Crystal record: Mn2RuPtAs2 (Pmn21)

This crystal was derived from Mn2RuPtP2 (Pmn21; itself made from MnCoP by substitution) by replacing P by As.

Method
PBEsol: plane-wave DFT, gave the structure
MACE-MPA-0: machine-learned potential, relaxed for itself
r2SCAN: meta-GGA DFT, at the PBEsol geometry

Computing times, on virtual CPUs of a shared Intel Xeon (Granite Rapids) server
Method | k-points | One run
PBEsol | 9×5×4 | 3.1 min on 6 CPUs
r2SCAN | 9×5×4 | 4.3 min on 4 CPUs
MACE-MPA-0 | n/a | under 1 s on 1 CPU
One run is the wall time to compute the 12-atom cell from scratch, at fixed geometry with those k-points, plus any analysis of its bands, orbitals and charges, which differs between methods.

The density of states is a broadened average over interpolated bands, and can be 20% or more from the value at the Fermi level itself. The formation energy's elemental references include antiferromagnetic fcc Mn. Bulk Mn2RuPtAs2 was computed with parallel spins. At its relaxed geometry under PBEsol, the lower of two antiparallel starts ends about 15 meV per magnetic atom higher, and no other order was tried.

Structure
The crystal is orthorhombic (Pmn21). Its primitive cell in extended XYZ format, in Å:
12
Lattice="3.7961 0 0 0 6.1956 0 0 0 7.3908" pbc="T T T"
As 1.898 6.106 4.576
As 0 3.078 2.819
As 1.898 3.117 6.514
As 0 0.09 0.88
Mn 0 4.426 4.969
Mn 1.898 4.893 2.37
Mn 0 1.302 6.065
Mn 1.898 1.77 1.274
Ru 0 0.624 3.205
Ru 1.898 5.571 6.9
Pt 1.898 2.448 4.234
Pt 0 3.748 0.539

Properties
Property | Method and value
Formation energy (eV/atom) | PBEsol gives −0.153, MACE-MPA-0 gives −0.225
Spin moment per atom (μB) | PBEsol gives 1.06, r2SCAN gives 1.16
Volume per atom (Å³) | PBEsol gives 14.49, MACE-MPA-0 gives 15.57
Bulk modulus (GPa) | MACE-MPA-0 gives 129
Density of states within 0.4 eV of E_F (states/eV per atom) | PBEsol gives 0.51, r2SCAN gives 0.45

It has no band gap in PBEsol, and the states at the Fermi level are mainly Mn d and Ru d.

Stability
At 0 K, MACE-MPA-0 finds no imaginary vibration in a supercell of 48 atoms.